Relaxed structures: AuTl2

In AuTl2, a fraction x of the Tl atoms was replaced by Ga. Every composition used one cell of 6 atoms with 4 of these sites, and the atoms and the lattice relaxed.

AuTl2 (I4/mcm), relaxed in PBE (GPAW):
{"group": "I4/mcm", "cell": {"a": 7.431, "c": 5.756}, "sites": [["Au", "4a", 0, 0, 0.25], ["Tl", "8h", 0.1547, 0.3453, 0]]}

AuGa2 (I4/mcm), relaxed in PBE (GPAW):
{"group": "I4/mcm", "cell": {"a": 6.333, "c": 5.595}, "sites": [["Au", "4a", 0, 0, 0.25], ["Ga", "8h", 0.1445, 0.3555, 0.5]]}
